Relaxed structures: NbRu2Al

A uniaxial stress strained NbRu2Al along [001]. Positive strain is tensile. The atoms and the rest of the lattice relaxed, so that the only stress is the imposed one.

NbRu2Al (Fm-3m), relaxed in optB86b-vdW (VASP):
{"group": "Fm-3m", "cell": {"a": 6.155}, "sites": [["Al", "4b", 0, 0, 0.5], ["Nb", "4a", 0, 0, 0], ["Ru", "8c", 0.25, 0.25, 0.25]]}

NbRu2Al (Fm-3m), relaxed in rMS-RPBEl (VASP):
{"group": "Fm-3m", "cell": {"a": 6.157}, "sites": [["Al", "4b", 0, 0, 0.5], ["Nb", "4a", 0, 0, 0], ["Ru", "8c", 0.25, 0.25, 0.25]]}

NbRu2Al (Fm-3m), -1.6% uniaxial strain along [001], relaxed in r2SCAN (our DFT code):
{"group": "I4/mmm", "cell": {"a": 4.37, "c": 6.056}, "sites": [["Al", "2b", 0, 0, 0.5], ["Nb", "2a", 0, 0, 0], ["Ru", "4d", 0, 0.5, 0.25]]}

NbRu2Al (Fm-3m), -1.6% uniaxial strain along [001], relaxed in PBEsol (our DFT code):
{"group": "I4/mmm", "cell": {"a": 4.35, "c": 6.027}, "sites": [["Al", "2b", 0, 0, 0.5], ["Nb", "2a", 0, 0, 0], ["Ru", "4d", 0, 0.5, 0.25]]}

NbRu2Al (Fm-3m), -1.6% uniaxial strain along [001], relaxed in rMS-RPBEl (VASP):
{"group": "I4/mmm", "cell": {"a": 4.372, "c": 6.059}, "sites": [["Al", "2b", 0, 0, 0.5], ["Nb", "2a", 0, 0, 0], ["Ru", "4d", 0, 0.5, 0.25]]}

NbRu2Al (Fm-3m), -1.6% uniaxial strain along [001], relaxed in r2SCAN+SOC (our DFT code):
{"group": "I4/mmm", "cell": {"a": 4.37, "c": 6.056}, "sites": [["Al", "2b", 0, 0, 0.5], ["Nb", "2a", 0, 0, 0], ["Ru", "4d", 0, 0.5, 0.25]]}

NbRu2Al (Fm-3m), -1.6% uniaxial strain along [001], relaxed in HSE06 (our DFT code):
{"group": "I4/mmm", "cell": {"a": 4.348, "c": 6.027}, "sites": [["Al", "2b", 0, 0, 0.5], ["Nb", "2a", 0, 0, 0], ["Ru", "4d", 0, 0.5, 0.25]]}

NbRu2Al (Fm-3m), -1.6% uniaxial strain along [001], relaxed in LDA (SIESTA):
{"group": "I4/mmm", "cell": {"a": 4.331, "c": 6.002}, "sites": [["Al", "2b", 0, 0, 0.5], ["Nb", "2a", 0, 0, 0], ["Ru", "4d", 0, 0.5, 0.25]]}

NbRu2Al (Fm-3m), -0.8% uniaxial strain along [001], relaxed in r2SCAN (our DFT code):
{"group": "I4/mmm", "cell": {"a": 4.361, "c": 6.105}, "sites": [["Al", "2b", 0, 0, 0.5], ["Nb", "2a", 0, 0, 0], ["Ru", "4d", 0, 0.5, 0.25]]}

NbRu2Al (Fm-3m), -0.8% uniaxial strain along [001], relaxed in PBEsol (our DFT code):
{"group": "I4/mmm", "cell": {"a": 4.341, "c": 6.076}, "sites": [["Al", "2b", 0, 0, 0.5], ["Nb", "2a", 0, 0, 0], ["Ru", "4d", 0, 0.5, 0.25]]}

NbRu2Al (Fm-3m), -0.8% uniaxial strain along [001], relaxed in rMS-RPBEl (VASP):
{"group": "I4/mmm", "cell": {"a": 4.363, "c": 6.108}, "sites": [["Al", "2b", 0, 0, 0.5], ["Nb", "2a", 0, 0, 0], ["Ru", "4d", 0, 0.5, 0.25]]}

NbRu2Al (Fm-3m), -0.8% uniaxial strain along [001], relaxed in r2SCAN+SOC (our DFT code):
{"group": "I4/mmm", "cell": {"a": 4.361, "c": 6.105}, "sites": [["Al", "2b", 0, 0, 0.5], ["Nb", "2a", 0, 0, 0], ["Ru", "4d", 0, 0.5, 0.25]]}

NbRu2Al (Fm-3m), -0.8% uniaxial strain along [001], relaxed in HSE06 (our DFT code):
{"group": "I4/mmm", "cell": {"a": 4.34, "c": 6.076}, "sites": [["Al", "2b", 0, 0, 0.5], ["Nb", "2a", 0, 0, 0], ["Ru", "4d", 0, 0.5, 0.25]]}

NbRu2Al (Fm-3m), -0.8% uniaxial strain along [001], relaxed in LDA (SIESTA):
{"group": "I4/mmm", "cell": {"a": 4.322, "c": 6.051}, "sites": [["Al", "2b", 0, 0, 0.5], ["Nb", "2a", 0, 0, 0], ["Ru", "4d", 0, 0.5, 0.25]]}

NbRu2Al (Fm-3m), +0.8% uniaxial strain along [001], relaxed in r2SCAN (our DFT code):
{"group": "I4/mmm", "cell": {"a": 4.343, "c": 6.203}, "sites": [["Al", "2b", 0, 0, 0.5], ["Nb", "2a", 0, 0, 0], ["Ru", "4d", 0, 0.5, 0.25]]}

NbRu2Al (Fm-3m), +0.8% uniaxial strain along [001], relaxed in PBEsol (our DFT code):
{"group": "I4/mmm", "cell": {"a": 4.322, "c": 6.174}, "sites": [["Al", "2b", 0, 0, 0.5], ["Nb", "2a", 0, 0, 0], ["Ru", "4d", 0, 0.5, 0.25]]}

NbRu2Al (Fm-3m), +0.8% uniaxial strain along [001], relaxed in rMS-RPBEl (VASP):
{"group": "I4/mmm", "cell": {"a": 4.345, "c": 6.207}, "sites": [["Al", "2b", 0, 0, 0.5], ["Nb", "2a", 0, 0, 0], ["Ru", "4d", 0, 0.5, 0.25]]}

NbRu2Al (Fm-3m), +0.8% uniaxial strain along [001], relaxed in r2SCAN+SOC (our DFT code):
{"group": "I4/mmm", "cell": {"a": 4.343, "c": 6.204}, "sites": [["Al", "2b", 0, 0, 0.5], ["Nb", "2a", 0, 0, 0], ["Ru", "4d", 0, 0.5, 0.25]]}

NbRu2Al (Fm-3m), +0.8% uniaxial strain along [001], relaxed in HSE06 (our DFT code):
{"group": "I4/mmm", "cell": {"a": 4.323, "c": 6.174}, "sites": [["Al", "2b", 0, 0, 0.5], ["Nb", "2a", 0, 0, 0], ["Ru", "4d", 0, 0.5, 0.25]]}

NbRu2Al (Fm-3m), +0.8% uniaxial strain along [001], relaxed in LDA (SIESTA):
{"group": "I4/mmm", "cell": {"a": 4.303, "c": 6.148}, "sites": [["Al", "2b", 0, 0, 0.5], ["Nb", "2a", 0, 0, 0], ["Ru", "4d", 0, 0.5, 0.25]]}

NbRu2Al (Fm-3m), +1.6% uniaxial strain along [001], relaxed in r2SCAN (our DFT code):
{"group": "I4/mmm", "cell": {"a": 4.334, "c": 6.253}, "sites": [["Al", "2b", 0, 0, 0.5], ["Nb", "2a", 0, 0, 0], ["Ru", "4d", 0, 0.5, 0.25]]}

NbRu2Al (Fm-3m), +1.6% uniaxial strain along [001], relaxed in PBEsol (our DFT code):
{"group": "I4/mmm", "cell": {"a": 4.312, "c": 6.223}, "sites": [["Al", "2b", 0, 0, 0.5], ["Nb", "2a", 0, 0, 0], ["Ru", "4d", 0, 0.5, 0.25]]}

NbRu2Al (Fm-3m), +1.6% uniaxial strain along [001], relaxed in optB86b-vdW (VASP):
{"group": "I4/mmm", "cell": {"a": 4.334, "c": 6.254}, "sites": [["Al", "2b", 0, 0, 0.5], ["Nb", "2a", 0, 0, 0], ["Ru", "4d", 0, 0.5, 0.25]]}

NbRu2Al (Fm-3m), +1.6% uniaxial strain along [001], relaxed in rMS-RPBEl (VASP):
{"group": "I4/mmm", "cell": {"a": 4.336, "c": 6.256}, "sites": [["Al", "2b", 0, 0, 0.5], ["Nb", "2a", 0, 0, 0], ["Ru", "4d", 0, 0.5, 0.25]]}

NbRu2Al (Fm-3m), +1.6% uniaxial strain along [001], relaxed in r2SCAN+SOC (our DFT code):
{"group": "I4/mmm", "cell": {"a": 4.334, "c": 6.253}, "sites": [["Al", "2b", 0, 0, 0.5], ["Nb", "2a", 0, 0, 0], ["Ru", "4d", 0, 0.5, 0.25]]}

NbRu2Al (Fm-3m), +1.6% uniaxial strain along [001], relaxed in HSE06 (our DFT code):
{"group": "I4/mmm", "cell": {"a": 4.314, "c": 6.223}, "sites": [["Al", "2b", 0, 0, 0.5], ["Nb", "2a", 0, 0, 0], ["Ru", "4d", 0, 0.5, 0.25]]}

NbRu2Al (Fm-3m), +1.6% uniaxial strain along [001], relaxed in LDA (SIESTA):
{"group": "I4/mmm", "cell": {"a": 4.294, "c": 6.197}, "sites": [["Al", "2b", 0, 0, 0.5], ["Nb", "2a", 0, 0, 0], ["Ru", "4d", 0, 0.5, 0.25]]}

NbRu2Al (Fm-3m), +1.6% uniaxial strain along [001], other dimensions held, relaxed in r2SCAN (our DFT code):
{"group": "I4/mmm", "cell": {"a": 4.352, "c": 6.253}, "sites": [["Al", "2b", 0, 0, 0.5], ["Nb", "2a", 0, 0, 0], ["Ru", "4d", 0, 0.5, 0.25]]}

NbRu2Al (Fm-3m), +1.6% uniaxial strain along [001], other dimensions held, relaxed in PBEsol (our DFT code):
{"group": "I4/mmm", "cell": {"a": 4.331, "c": 6.223}, "sites": [["Al", "2b", 0, 0, 0.5], ["Nb", "2a", 0, 0, 0], ["Ru", "4d", 0, 0.5, 0.25]]}

NbRu2Al (Fm-3m), +1.6% uniaxial strain along [001], other dimensions held, relaxed in rMS-RPBEl (VASP):
{"group": "I4/mmm", "cell": {"a": 4.354, "c": 6.256}, "sites": [["Al", "2b", 0, 0, 0.5], ["Nb", "2a", 0, 0, 0], ["Ru", "4d", 0, 0.5, 0.25]]}

NbRu2Al (Fm-3m), +1.6% uniaxial strain along [001], other dimensions held, relaxed in r2SCAN+SOC (our DFT code):
{"group": "I4/mmm", "cell": {"a": 4.352, "c": 6.253}, "sites": [["Al", "2b", 0, 0, 0.5], ["Nb", "2a", 0, 0, 0], ["Ru", "4d", 0, 0.5, 0.25]]}

NbRu2Al (Fm-3m), +1.6% uniaxial strain along [001], other dimensions held, relaxed in HSE06 (our DFT code):
{"group": "I4/mmm", "cell": {"a": 4.331, "c": 6.223}, "sites": [["Al", "2b", 0, 0, 0.5], ["Nb", "2a", 0, 0, 0], ["Ru", "4d", 0, 0.5, 0.25]]}

NbRu2Al (Fm-3m), +1.6% uniaxial strain along [001], other dimensions held, relaxed in LDA (SIESTA):
{"group": "I4/mmm", "cell": {"a": 4.313, "c": 6.197}, "sites": [["Al", "2b", 0, 0, 0.5], ["Nb", "2a", 0, 0, 0], ["Ru", "4d", 0, 0.5, 0.25]]}
